Relaxed structures: TaNbW2Co12

One point defect at a time was put into TaNbW2Co12: Co vacancy (site 2 of 8); W vacancy (site 2 of 2). The perfect cell has 32 atoms. Its lattice was held, and the atoms relaxed.

TaNbW2Co12 (Pmm2), spin-polarized, relaxed in r2SCAN:
{"group": "Pmm2", "cell": {"a": 4.1, "b": 5.094, "c": 8.838}, "sites": [["Co", "1a", 0, 0, 0.8429], ["Co", "1b", 0, 0.5, 0.3362], ["Co", "1c", 0.5, 0, 0.1639], ["Co", "1d", 0.5, 0.5, 0.6573], ["Co", "2g", 0, 0.2417, 0.0852], ["Co", "2g", 0, 0.2598, 0.5754], ["Co", "2h", 0.5, 0.2403, 0.9245], ["Co", "2h", 0.5, 0.2582, 0.4149], ["Nb", "1b", 0, 0.5, 0.8323], ["Ta", "1c", 0.5, 0, 0.6677], ["W", "1a", 0, 0, 0.3347], ["W", "1d", 0.5, 0.5, 0.1652]]}

TaNbW2Co12 (Pmm2), spin-polarized, relaxed in PBEsol:
{"group": "Pmm2", "cell": {"a": 4.068, "b": 5.069, "c": 8.795}, "sites": [["Co", "1a", 0, 0, 0.1632], ["Co", "1b", 0, 0.5, 0.6558], ["Co", "1c", 0.5, 0, 0.8445], ["Co", "1d", 0.5, 0.5, 0.3368], ["Co", "2g", 0, 0.2388, 0.9249], ["Co", "2g", 0, 0.2595, 0.4156], ["Co", "2h", 0.5, 0.2405, 0.0843], ["Co", "2h", 0.5, 0.2617, 0.5751], ["Nb", "1d", 0.5, 0.5, 0.832], ["Ta", "1a", 0, 0, 0.6681], ["W", "1b", 0, 0.5, 0.1651], ["W", "1c", 0.5, 0, 0.3348]]}

TaNbW2Co12 (Pmm2), spin-polarized, relaxed in r2SCAN+rVV10:
{"group": "Pmm2", "cell": {"a": 4.089, "b": 5.08, "c": 8.811}, "sites": [["Co", "1a", 0, 0, 0.8428], ["Co", "1b", 0, 0.5, 0.3363], ["Co", "1c", 0.5, 0, 0.1638], ["Co", "1d", 0.5, 0.5, 0.6573], ["Co", "2g", 0, 0.2416, 0.0851], ["Co", "2g", 0, 0.2598, 0.5755], ["Co", "2h", 0.5, 0.2403, 0.9244], ["Co", "2h", 0.5, 0.2583, 0.415], ["Nb", "1b", 0, 0.5, 0.8323], ["Ta", "1c", 0.5, 0, 0.6677], ["W", "1a", 0, 0, 0.3347], ["W", "1d", 0.5, 0.5, 0.1652]]}

A neutral Co vacancy (site 2 of 8) in TaNbW2Co12 (Pmm2), 32-atom cell, spin-polarized, relaxed in r2SCAN:
31
Lattice="-4.1002 5.0944 0 -4.1002 -5.0944 0 4.1002 0 8.8378" pbc="T T T"
Co -4.1 -3.86 0.763
Co -4.1 -1.23 0.751
Co -4.1 1.222 0.755
Co -4.1 3.846 0.756
Co -6.144 -0.005 1.445
Co -2.056 -0.005 1.445
W -2.049 -2.558 1.455
W -2.051 2.536 1.455
Co -4.1 -2.52 3.028
W -4.1 -0.024 2.989
W 0 -0.007 2.958
Co -4.1 2.556 2.977
Co -2.052 -3.804 3.667
Co -2.054 -1.341 3.675
Co -2.048 1.291 3.667
Co -2.046 3.753 3.675
Co 0 -1.288 5.095
Co 0 1.34 5.115
Co -4.1 1.382 5.082
Co -2.056 -2.563 5.782
Co -2.044 2.531 5.782
Ta -2.118 -0.031 5.888
Ta 2.118 -0.031 5.888
Nb 0 2.591 7.309
Nb 0 -2.534 7.351
Co 0 0.014 7.425
Co -4.1 0.026 7.506
Co -2.055 -1.212 8.16
Co 2.055 -1.212 8.16
Co -2.04 1.235 8.16
Co 2.04 1.235 8.16

A neutral Co vacancy (site 2 of 8) in TaNbW2Co12 (Pmm2), 32-atom cell, spin-polarized, relaxed in PBEsol:
31
Lattice="-4.0681 5.0686 0 -4.0681 -5.0686 0 4.0681 0 8.7946" pbc="T T T"
Co -4.068 -1.21 0.742
Co -4.068 1.218 0.747
Co -4.068 3.84 0.74
Co -4.068 -3.84 0.758
Co -6.096 0.001 1.438
Co -2.041 0.001 1.438
W -2.038 -2.531 1.457
W -2.03 2.538 1.457
W 0 -0.018 2.938
Co -4.068 -2.531 3
W -4.068 -0.046 2.997
Co -4.068 2.513 2.953
Co -2.046 -3.761 3.668
Co -2.033 -1.318 3.665
Co -2.022 1.308 3.668
Co -2.036 3.751 3.665
Co -4.068 1.363 5.042
Co 0 -1.295 5.064
Co 0 1.31 5.074
Co -2.033 -2.541 5.76
Co -2.035 2.527 5.76
Ta -2.104 -0.033 5.858
Ta 2.104 -0.033 5.858
Nb 0 2.571 7.24
Nb 0 -2.53 7.313
Co 0 0.015 7.391
Co -4.068 0.029 7.477
Co -2.039 -1.205 8.119
Co 2.039 -1.205 8.119
Co -2.022 1.22 8.125
Co 2.022 1.22 8.125

A neutral Co vacancy (site 2 of 8) in TaNbW2Co12 (Pmm2), 32-atom cell, spin-polarized, relaxed in r2SCAN+rVV10:
31
Lattice="-4.0891 5.0795 0 -4.0891 -5.0795 0 4.0891 0 8.8106" pbc="T T T"
Co -4.089 -1.225 0.748
Co -4.089 -3.85 0.76
Co -4.089 1.218 0.752
Co -4.089 3.836 0.752
Co -6.128 -0.004 1.44
Co -2.051 -0.004 1.44
W -2.044 -2.55 1.451
W -2.045 2.53 1.451
W 0 -0.006 2.949
Co -4.089 -2.515 3.018
W -4.089 -0.026 2.983
Co -4.089 2.547 2.968
Co -2.046 -3.791 3.657
Co -2.049 -1.337 3.665
Co -2.043 1.288 3.657
Co -2.04 3.742 3.665
Co 0 -1.286 5.079
Co 0 1.334 5.099
Co -4.089 1.376 5.067
Co -2.052 -2.555 5.765
Co -2.038 2.524 5.765
Ta -2.114 -0.032 5.868
Ta 2.114 -0.032 5.868
Nb 0 -2.527 7.329
Nb 0 2.584 7.284
Co 0 0.015 7.401
Co -4.089 0.026 7.482
Co -2.049 -1.208 8.134
Co 2.049 -1.208 8.134
Co -2.035 1.231 8.135
Co 2.035 1.231 8.135

A neutral W vacancy (site 2 of 2) in TaNbW2Co12 (Pmm2), 32-atom cell, spin-polarized, relaxed in r2SCAN:
{"group": "Fmm2", "cell": {"a": 8.2, "b": 10.189, "c": 17.676}, "sites": [["Co", "4a", 0, 0, 0.0777], ["Co", "4a", 0, 0, 0.577], ["Co", "8b", 0.25, 0.25, 0.1715], ["Co", "8c", 0, 0.118, 0.457], ["Co", "8c", 0, 0.1194, 0.9567], ["Co", "8c", 0, 0.1293, 0.213], ["Co", "8c", 0, 0.13, 0.7143], ["Co", "8c", 0, 0.2467, 0.3322], ["Co", "8d", 0.2427, 0, 0.915], ["Co", "16e", 0.2394, 0.1245, 0.7945], ["Co", "16e", 0.2498, 0.1193, 0.5376], ["Nb", "8c", 0, 0.25, 0.5826], ["Ta", "8d", 0.2498, 0, 0.6652], ["W", "4a", 0, 0, 0.3323], ["W", "8b", 0.25, 0.25, 0.4186]]}

A neutral W vacancy (site 2 of 2) in TaNbW2Co12 (Pmm2), 32-atom cell, spin-polarized, relaxed in PBEsol:
{"group": "Fmm2", "cell": {"a": 8.136, "b": 10.137, "c": 17.589}, "sites": [["Co", "4a", 0, 0, 0.0774], ["Co", "4a", 0, 0, 0.5772], ["Co", "8b", 0.25, 0.25, 0.1719], ["Co", "8c", 0, 0.1185, 0.9559], ["Co", "8c", 0, 0.1187, 0.4574], ["Co", "8c", 0, 0.128, 0.7153], ["Co", "8c", 0, 0.1302, 0.2132], ["Co", "8c", 0, 0.2496, 0.3315], ["Co", "8d", 0.2464, 0, 0.9154], ["Co", "16e", 0.2433, 0.1246, 0.7938], ["Co", "16e", 0.2495, 0.1193, 0.0376], ["Nb", "8c", 0, 0.25, 0.5835], ["Ta", "8d", 0.2498, 0, 0.1653], ["W", "4a", 0, 0, 0.3327], ["W", "8b", 0.25, 0.25, 0.4179]]}

A neutral W vacancy (site 2 of 2) in TaNbW2Co12 (Pmm2), 32-atom cell, spin-polarized, relaxed in r2SCAN+rVV10:
{"group": "Fmm2", "cell": {"a": 8.178, "b": 10.159, "c": 17.621}, "sites": [["Co", "4a", 0, 0, 0.0777], ["Co", "4a", 0, 0, 0.577], ["Co", "8b", 0.25, 0.25, 0.1715], ["Co", "8c", 0, 0.118, 0.4571], ["Co", "8c", 0, 0.1192, 0.9565], ["Co", "8c", 0, 0.1294, 0.213], ["Co", "8c", 0, 0.1296, 0.7144], ["Co", "8c", 0, 0.247, 0.3321], ["Co", "8d", 0.2427, 0, 0.915], ["Co", "16e", 0.2393, 0.1243, 0.7945], ["Co", "16e", 0.2499, 0.1194, 0.5376], ["Nb", "8c", 0, 0.2499, 0.5827], ["Ta", "8d", 0.2498, 0, 0.6651], ["W", "4a", 0, 0, 0.3324], ["W", "8b", 0.25, 0.25, 0.4185]]}
